Computed properties of Al5BSb2As4 (P3m1)

This crystal was built from Al5BP2As4 (P3m1; itself made from AlAs by substitution) by replacing P by Sb.

Method
Our DFT code relaxed the cell in r2SCAN, with our DFT code's soft PAW datasets, plane waves to 500 eV, Gaussian smearing of 0.1 eV. A copy was also relaxed with the hybrid HSE06 (our DFT code) and PBEsol (our DFT code).

Computing times, on virtual CPUs of a shared Intel Xeon server
Method | k-points | One run
r2SCAN (our DFT code) | 7×7×1 | 45 s on 1 CPU
PBEsol (our DFT code) | 7×7×1 | 41 s on 1 CPU
r2SCAN+D3(BJ) (GPAW) | 7×7×1 | not given
HSE06 (our DFT code) | 7×7×1 | 2.2 min on 2 CPUs
One run is the wall time to compute the 12-atom cell from scratch, at fixed geometry with those k-points, plus any analysis of its bands, orbitals and charges, which differs between methods.

The hardness isn't simulated, but is estimated as 0.151 times the shear modulus, by Teter's empirical rule. In tests on known covalent crystals, that was typically within 20% of the measured hardness, and at times 50% off. It leaves out the hardening of real samples by alloying, dopants and other defects.

Structure
The crystal is trigonal (P3m1). Its primitive cell in fractional coordinates:
a, b, c = 4.044, 4.044, 19.934 Å; α, β, γ = 90°, 90°, 120°
B 0.3333 0.6667 0.1695
Al 0 0 0.0017
Al 0.6667 0.3333 0.3239
Al 0 0 0.487
Al 0.3333 0.6667 0.6743
Al 0.6667 0.3333 0.8383
Sb 0.3333 0.6667 0.0556
Sb 0.3333 0.6667 0.5414
As 0.6667 0.3333 0.2005
As 0 0 0.3642
As 0.6667 0.3333 0.7149
As 0 0 0.8787

Properties
Property | r2SCAN | HSE06 | PBEsol
Formation energy (eV/atom) | −0.232 | −0.229 | −0.080
Volume per atom (Å³) | 23.52 | 23.45 | 23.33
Bulk modulus (GPa) | n/a | 70 | 67
Vickers hardness estimate (GPa) | n/a | 5.7 | 5.0
Shear modulus (GPa) | n/a | 38 | 33

It has no band gap in r2SCAN. It has none in HSE06 either.

Stability
At 0 K, r2SCAN finds no imaginary vibration at the zone centre.